Crystal record: WMoC (Pca21)

The starting structure is that of Mo2C (Pbcn), with 1/2 of the Mo replaced by W in one ordered arrangement.

How was it computed?
VASP relaxed the cell in r2SCAN, with PBE PAW potentials (C, Mo_sv, W_sv), a 520 eV cutoff, Gaussian smearing of 0.1 eV. That geometry also served for BLYP (VASP). A copy was also relaxed with PBEsol (Quantum ESPRESSO) and the machine-learned potential PET-MAD-S 1.6.

Computing times, on virtual CPUs of a shared Intel Xeon server
Method | k-points | One run
r2SCAN (VASP) | 5×7×6 | not given
r2SCAN (GPAW) | 5×7×6 | 3.3 min on 8 CPUs
PBEsol (Quantum ESPRESSO) | 5×7×6 | not given
BLYP (VASP) | 5×7×6 | not given
PET-MAD-S 1.6 | n/a | under 1 s on 1 CPU
One run is the wall time to compute the 12-atom cell from scratch, at fixed geometry with those k-points, plus any analysis of its bands, orbitals and charges, which differs between methods.

The formation energy's elemental references include diamond-cubic C. The density of states is a broadened average over interpolated bands, and can be 20% or more from the value at the Fermi level itself.

Where are the atoms?
Orthorhombic, Pca21 (No. 29), with a = 6.073 Å, b = 4.725 Å, c = 5.214 Å
C 4a (0.872, 0.250, 0.250)
Mo 4a (0.127, 0.006, 0.080)
W 4a (0.128, 0.495, 0.420)

What does the calculation predict?
Property | r2SCAN | PBEsol | PET-MAD-S 1.6 | BLYP
Formation energy (eV/atom) | −0.107 | −0.159 | −0.102 | n/a
Volume per atom (Å³) | 12.47 | 12.26 | 12.43 | n/a
Bulk modulus (GPa) | n/a | n/a | 295 | n/a
Density of states within 0.4 eV of E_F (states/eV per atom) | 0.50 | 0.52 | n/a | 0.54

It has no band gap in r2SCAN, and the states at the Fermi level are mainly Mo d and W d.

What is known of its stability?
At 0 K, PET-MAD-S 1.6 finds no imaginary vibration in a supercell of 48 atoms.